Computed properties of GePtS2Se2 (Imm2)

This crystal was derived from SnPtS2Se2 (Imm2; itself made from SnS2 by substitution) by replacing Sn by Ge.

Method
Structure relaxed by r2SCAN in our DFT code. Also run on that structure: G0W0@r2SCAN (VASP).

Computing times, on virtual CPUs of a shared AMD EPYC server
Method | k-points | One run
r2SCAN (our DFT code) | 6×6×6 | 3.1 min on 1 CPU
r2SCAN+rVV10 (VASP) | 6×6×6 | not given
HLE17 (VASP) | 6×6×6 | not given
HSE06 (our DFT code) | 6×6×6 | 2.3 min on 12 CPUs
DD-PBE0+SOC (our DFT code) | 3×3×3 | 4.4 min on 6 CPUs
G0W0@r2SCAN (VASP) | 2×2×2 | not given
evGW@r2SCAN (VASP) | 2×2×2 | not given
One run is the wall time to compute the 12-atom cell from scratch, at fixed geometry with those k-points, plus any analysis of its bands, orbitals and charges, which differs between methods. One run of DD-PBE0+SOC (our DFT code) leaves out the run for its permittivity.

The G0W0@r2SCAN gap is rough, as its basis and k-mesh aren't fully converged. Spin-orbit coupling is left out of the properties listed below, though the crystal holds Pt. The formation energy's elemental references include the S8 molecule. For the thermal conductivity, force constants were fitted to randomly displaced supercells, with k-meshes of their own, for the phonons' Boltzmann equation with three-phonon, four-phonon and isotope scattering. The crystal is perfect, ordered and at its 0 K volume, and conduction and scattering by electrons are left out. With r2SCAN or PBEsol, half of about 90 measured crystals came within a fifth and nine in ten within a factor of 2, not counting the softest and most anharmonic, for which no value is given. A random alloy can conduct several times less than an ordered one, and tens of times less if its masses differ widely. A learned potential lacks long-range dipole forces, and is typically 10 to 25% from DFT.

Structure
The crystal is orthorhombic (Imm2). Its primitive cell in POSCAR format:
GePtS2Se2
1.0
-3.6362 3.5371 5.0265
3.6362 -3.5371 5.0265
3.6362 3.5371 -5.0265
S Se Ge Pt
4 4 2 2
Direct
0.3901 0.6172 0.7729
0.8443 0.6172 0.2271
0.8679 0.602 0.7341
0.8679 0.1338 0.2659
0.3805 0.1317 0.7512
0.3805 0.6293 0.2488
0.8656 0.1288 0.7368
0.3919 0.1288 0.2632
0.6344 0.3786 0.2559
0.1227 0.3786 0.7441
0.6271 0.873 0.2458
0.6271 0.3813 0.7542

Properties
Method | Band gap (eV) | Formation energy (eV/atom) | Volume per atom (Å³) | Mean lattice thermal conductivity at 300 K (W/(m K))
r2SCAN | 0.60 | −0.390 | 21.55 | 9.9
G0W0@r2SCAN | 1.18 | n/a | n/a | n/a

In r2SCAN the gap is indirect; the valence edge is mainly Se p and S p. evGW@r2SCAN tends to overestimate gaps. The self-consistent evGW@r2SCAN in the program VASP gives a band gap of 1.28 eV. All-electron LDA (VWN) in the program FLEUR disagrees on the band gap, giving 0.25 eV. PBEsol in our DFT code disagrees on the band gap, giving 0.30 eV.

Stability
At 0 K, r2SCAN finds no imaginary vibration at the zone centre.